Relaxed structures: CoAg3C6N6

In CoAg3C6N6, every N atom was replaced by P or As. Each began in the structure of CoAg3C6N6, and the atoms and the lattice relaxed within its symmetry.

CoAg3C6N6 (P-31m), relaxed in PBEsol (VASP) (doubtful: two programs disagree under PBEsol):
{"group": "P-31m", "cell": {"a": 6.731, "c": 7.254}, "sites": [["Ag", "3f", 0, 0.5, 0], ["C", "6k", 0, 0.2163, 0.3441], ["Co", "1b", 0, 0, 0.5], ["N", "6k", 0, 0.34, 0.2312]]}

CoAg3C6N6 (P-31m), relaxed in LDA (our DFT code) (doubtful: it relaxed to a cell whose proportions differ from the given one's by over 8%):
{"group": "P-31m", "cell": {"a": 6.2, "c": 7.515}, "sites": [["Ag", "3f", 0, 0.5, 0], ["C", "6k", 0, 0.2304, 0.3483], ["Co", "1b", 0, 0, 0.5], ["N", "6k", 0, 0.357, 0.235]]}

CoAg3C6P6 (P-31m), unstable to distortion according to a learned potential, relaxed in PBEsol (VASP) (doubtful: two programs disagree under PBEsol):
{"group": "P-31m", "cell": {"a": 6.897, "c": 7.857}, "sites": [["Ag", "3f", 0, 0.5, 0], ["C", "6k", 0, 0.218, 0.3656], ["Co", "1b", 0, 0, 0.5], ["P", "6k", 0, 0.4344, 0.294]]}

CoAg3C6P6 (P-31m), unstable to distortion according to a learned potential, relaxed in LDA (our DFT code) (doubtful: it relaxed to a cell whose proportions differ from the given one's by over 8%):
{"group": "P-31m", "cell": {"a": 6.629, "c": 7.943}, "sites": [["Ag", "3f", 0, 0.5, 0], ["C", "6k", 0, 0.2226, 0.3655], ["Co", "1b", 0, 0, 0.5], ["P", "6k", 0, 0.4443, 0.2898]]}

CoAg3C6As6 (P-31m), unstable to distortion according to a learned potential, relaxed in PBEsol (VASP) (doubtful: two programs disagree under PBEsol):
{"group": "P-31m", "cell": {"a": 6.932, "c": 8.242}, "sites": [["Ag", "3f", 0, 0.5, 0], ["As", "6k", 0, 0.448, 0.2963], ["C", "6k", 0, 0.2137, 0.3677], ["Co", "1b", 0, 0, 0.5]]}

CoAg3C6As6 (P-31m), unstable to distortion according to a learned potential, relaxed in LDA (our DFT code) (doubtful: it relaxed to a cell whose proportions differ from the given one's by over 8%):
{"group": "P-31m", "cell": {"a": 6.726, "c": 8.257}, "sites": [["Ag", "3f", 0, 0.5, 0], ["As", "6k", 0, 0.4539, 0.2928], ["C", "6k", 0, 0.2164, 0.367], ["Co", "1b", 0, 0, 0.5]]}
